Relaxed structures: Hf2TiVO8

Biaxial strain was applied to Hf2TiVO8 in the (100) plane. Positive strain is tensile. Indices refer to the conventional cell of the ordered crystal (Cm). The atoms and the rest of the lattice relaxed, so that the only stress is the imposed one.

Hf2TiVO8 (Cm), spin-polarized, relaxed in r2SCAN:
{"group": "Cm", "cell": {"a": 12.519, "b": 3.866, "c": 6.724, "beta": 105.83}, "sites": [["Hf", "2a", 0.1985, 0, 0.2772], ["Hf", "2a", 0.2963, 0.5, 0.7194], ["O", "2a", 0.0568, 0, 0.3706], ["O", "2a", 0.1287, 0.5, 0.6988], ["O", "2a", 0.1405, 0, 0.9803], ["O", "2a", 0.2453, 0.5, 0.3558], ["O", "2a", 0.2534, 0, 0.6441], ["O", "2a", 0.3669, 0.5, 0.0156], ["O", "2a", 0.3709, 0, 0.3062], ["O", "2a", 0.4462, 0.5, 0.6358], ["Ti", "2a", 0.4049, 0.5, 0.2931], ["V", "2a", 0.0916, 0, 0.7029]]}

Hf2TiVO8 (Cm), spin-polarized, relaxed in PBEsol:
{"group": "Cm", "cell": {"a": 12.527, "b": 3.84, "c": 6.721, "beta": 106.36}, "sites": [["Hf", "2a", 0.197, 0, 0.2778], ["Hf", "2a", 0.3008, 0.5, 0.7201], ["O", "2a", 0.0563, 0, 0.3709], ["O", "2a", 0.1302, 0.5, 0.6914], ["O", "2a", 0.137, 0, 0.9781], ["O", "2a", 0.2441, 0.5, 0.3554], ["O", "2a", 0.2538, 0, 0.6439], ["O", "2a", 0.3657, 0.5, 0.0184], ["O", "2a", 0.3692, 0, 0.308], ["O", "2a", 0.4466, 0.5, 0.6362], ["Ti", "2a", 0.4041, 0.5, 0.2976], ["V", "2a", 0.0952, 0, 0.7023]]}

Hf2TiVO8 (Cm), -2% biaxial strain in the (100) plane, spin-polarized, relaxed in r2SCAN:
{"group": "Cm", "cell": {"a": 12.65, "b": 3.789, "c": 6.59, "beta": 104.22}, "sites": [["Hf", "2a", 0.1997, 0, 0.277], ["Hf", "2a", 0.2951, 0.5, 0.7205], ["O", "2a", 0.0577, 0, 0.3683], ["O", "2a", 0.127, 0.5, 0.6959], ["O", "2a", 0.1407, 0, 0.9794], ["O", "2a", 0.2484, 0.5, 0.3578], ["O", "2a", 0.2502, 0, 0.641], ["O", "2a", 0.3669, 0.5, 0.0156], ["O", "2a", 0.3726, 0, 0.3092], ["O", "2a", 0.4452, 0.5, 0.6387], ["Ti", "2a", 0.4079, 0.5, 0.2962], ["V", "2a", 0.0886, 0, 0.7002]]}

Hf2TiVO8 (Cm), -2% biaxial strain in the (100) plane, spin-polarized, relaxed in PBEsol:
{"group": "Cm", "cell": {"a": 12.67, "b": 3.763, "c": 6.587, "beta": 104.75}, "sites": [["Hf", "2a", 0.1982, 0, 0.2771], ["Hf", "2a", 0.2998, 0.5, 0.7204], ["O", "2a", 0.0571, 0, 0.3676], ["O", "2a", 0.1287, 0.5, 0.6891], ["O", "2a", 0.1367, 0, 0.9778], ["O", "2a", 0.2475, 0.5, 0.3578], ["O", "2a", 0.2505, 0, 0.6414], ["O", "2a", 0.3654, 0.5, 0.0184], ["O", "2a", 0.3709, 0, 0.3113], ["O", "2a", 0.4459, 0.5, 0.6397], ["Ti", "2a", 0.4072, 0.5, 0.3007], ["V", "2a", 0.0922, 0, 0.6989]]}

Hf2TiVO8 (Cm), -1% biaxial strain in the (100) plane, spin-polarized, relaxed in r2SCAN:
{"group": "Cm", "cell": {"a": 12.584, "b": 3.828, "c": 6.656, "beta": 105.05}, "sites": [["Hf", "2a", 0.2043, 0, 0.2801], ["Hf", "2a", 0.3009, 0.5, 0.7228], ["O", "2a", 0.0543, 0, 0.3628], ["O", "2a", 0.1283, 0.5, 0.6924], ["O", "2a", 0.1331, 0, 0.9844], ["O", "2a", 0.2482, 0.5, 0.3575], ["O", "2a", 0.2532, 0, 0.6432], ["O", "2a", 0.3594, 0.5, 0.0201], ["O", "2a", 0.3721, 0, 0.3025], ["O", "2a", 0.4428, 0.5, 0.6305], ["Ti", "2a", 0.0936, 0, 0.7052], ["V", "2a", 0.4098, 0.5, 0.2985]]}

Hf2TiVO8 (Cm), -1% biaxial strain in the (100) plane, spin-polarized, relaxed in PBEsol:
{"group": "Cm", "cell": {"a": 12.598, "b": 3.802, "c": 6.654, "beta": 105.58}, "sites": [["Hf", "2a", 0.1976, 0, 0.2775], ["Hf", "2a", 0.3004, 0.5, 0.7202], ["O", "2a", 0.0566, 0, 0.3692], ["O", "2a", 0.1296, 0.5, 0.6903], ["O", "2a", 0.1368, 0, 0.9779], ["O", "2a", 0.2458, 0.5, 0.3567], ["O", "2a", 0.2522, 0, 0.6425], ["O", "2a", 0.3656, 0.5, 0.0184], ["O", "2a", 0.37, 0, 0.3095], ["O", "2a", 0.4463, 0.5, 0.6379], ["Ti", "2a", 0.4056, 0.5, 0.2992], ["V", "2a", 0.0938, 0, 0.7006]]}

Hf2TiVO8 (Cm), +1% biaxial strain in the (100) plane, spin-polarized, relaxed in r2SCAN:
{"group": "Cm", "cell": {"a": 12.452, "b": 3.905, "c": 6.79, "beta": 106.55}, "sites": [["Hf", "2a", 0.1981, 0, 0.2771], ["Hf", "2a", 0.2967, 0.5, 0.7192], ["O", "2a", 0.0565, 0, 0.3718], ["O", "2a", 0.1293, 0.5, 0.7], ["O", "2a", 0.1403, 0, 0.9807], ["O", "2a", 0.2438, 0.5, 0.3544], ["O", "2a", 0.2549, 0, 0.6461], ["O", "2a", 0.3668, 0.5, 0.0156], ["O", "2a", 0.3703, 0, 0.305], ["O", "2a", 0.4466, 0.5, 0.6343], ["Ti", "2a", 0.4037, 0.5, 0.2914], ["V", "2a", 0.093, 0, 0.7044]]}

Hf2TiVO8 (Cm), +1% biaxial strain in the (100) plane, spin-polarized, relaxed in PBEsol:
{"group": "Cm", "cell": {"a": 12.455, "b": 3.878, "c": 6.789, "beta": 107.08}, "sites": [["Hf", "2a", 0.1966, 0, 0.2776], ["Hf", "2a", 0.3009, 0.5, 0.7201], ["O", "2a", 0.0561, 0, 0.3725], ["O", "2a", 0.1306, 0.5, 0.6927], ["O", "2a", 0.1374, 0, 0.9784], ["O", "2a", 0.2426, 0.5, 0.354], ["O", "2a", 0.2554, 0, 0.6456], ["O", "2a", 0.3659, 0.5, 0.0182], ["O", "2a", 0.3687, 0, 0.3067], ["O", "2a", 0.4468, 0.5, 0.6346], ["Ti", "2a", 0.4027, 0.5, 0.2956], ["V", "2a", 0.0963, 0, 0.704]]}

Hf2TiVO8 (Cm), +2% biaxial strain in the (100) plane, spin-polarized, relaxed in r2SCAN:
{"group": "Cm", "cell": {"a": 12.387, "b": 3.944, "c": 6.857, "beta": 107.22}, "sites": [["Hf", "2a", 0.1977, 0, 0.2766], ["Hf", "2a", 0.2971, 0.5, 0.7191], ["O", "2a", 0.0563, 0, 0.3728], ["O", "2a", 0.1298, 0.5, 0.7011], ["O", "2a", 0.1402, 0, 0.9811], ["O", "2a", 0.2425, 0.5, 0.3529], ["O", "2a", 0.2563, 0, 0.6484], ["O", "2a", 0.3667, 0.5, 0.0156], ["O", "2a", 0.3698, 0, 0.3038], ["O", "2a", 0.447, 0.5, 0.633], ["Ti", "2a", 0.4025, 0.5, 0.2895], ["V", "2a", 0.0942, 0, 0.706]]}

Hf2TiVO8 (Cm), +2% biaxial strain in the (100) plane, spin-polarized, relaxed in PBEsol:
{"group": "Cm", "cell": {"a": 12.383, "b": 3.917, "c": 6.856, "beta": 107.75}, "sites": [["Hf", "2a", 0.1962, 0, 0.2773], ["Hf", "2a", 0.3011, 0.5, 0.7203], ["O", "2a", 0.056, 0, 0.374], ["O", "2a", 0.1309, 0.5, 0.6939], ["O", "2a", 0.1376, 0, 0.9785], ["O", "2a", 0.2411, 0.5, 0.3522], ["O", "2a", 0.2569, 0, 0.6477], ["O", "2a", 0.366, 0.5, 0.0182], ["O", "2a", 0.3683, 0, 0.3055], ["O", "2a", 0.447, 0.5, 0.6329], ["Ti", "2a", 0.4016, 0.5, 0.2936], ["V", "2a", 0.0974, 0, 0.7058]]}

Hf2TiVO8 (Cm), +2% biaxial strain in the (100) plane, other dimensions held, spin-polarized, relaxed in r2SCAN:
{"group": "Cm", "cell": {"a": 12.538, "b": 3.944, "c": 6.858, "beta": 106.14}, "sites": [["Hf", "2a", 0.1989, 0, 0.2773], ["Hf", "2a", 0.2955, 0.5, 0.7182], ["O", "2a", 0.0558, 0, 0.3687], ["O", "2a", 0.1303, 0.5, 0.7025], ["O", "2a", 0.1408, 0, 0.9828], ["O", "2a", 0.2449, 0.5, 0.3552], ["O", "2a", 0.2543, 0, 0.6461], ["O", "2a", 0.3649, 0.5, 0.0138], ["O", "2a", 0.3698, 0, 0.3028], ["O", "2a", 0.4482, 0.5, 0.6375], ["Ti", "2a", 0.4039, 0.5, 0.2872], ["V", "2a", 0.0928, 0, 0.7079]]}

Hf2TiVO8 (Cm), +2% biaxial strain in the (100) plane, other dimensions held, spin-polarized, relaxed in PBEsol:
{"group": "Cm", "cell": {"a": 12.547, "b": 3.917, "c": 6.856, "beta": 106.67}, "sites": [["Hf", "2a", 0.1977, 0, 0.2783], ["Hf", "2a", 0.2993, 0.5, 0.7189], ["O", "2a", 0.0554, 0, 0.3696], ["O", "2a", 0.1313, 0.5, 0.6963], ["O", "2a", 0.1389, 0, 0.9805], ["O", "2a", 0.2436, 0.5, 0.3546], ["O", "2a", 0.2547, 0, 0.6455], ["O", "2a", 0.3643, 0.5, 0.016], ["O", "2a", 0.3683, 0, 0.3044], ["O", "2a", 0.4479, 0.5, 0.6369], ["Ti", "2a", 0.4031, 0.5, 0.2912], ["V", "2a", 0.0956, 0, 0.7077]]}
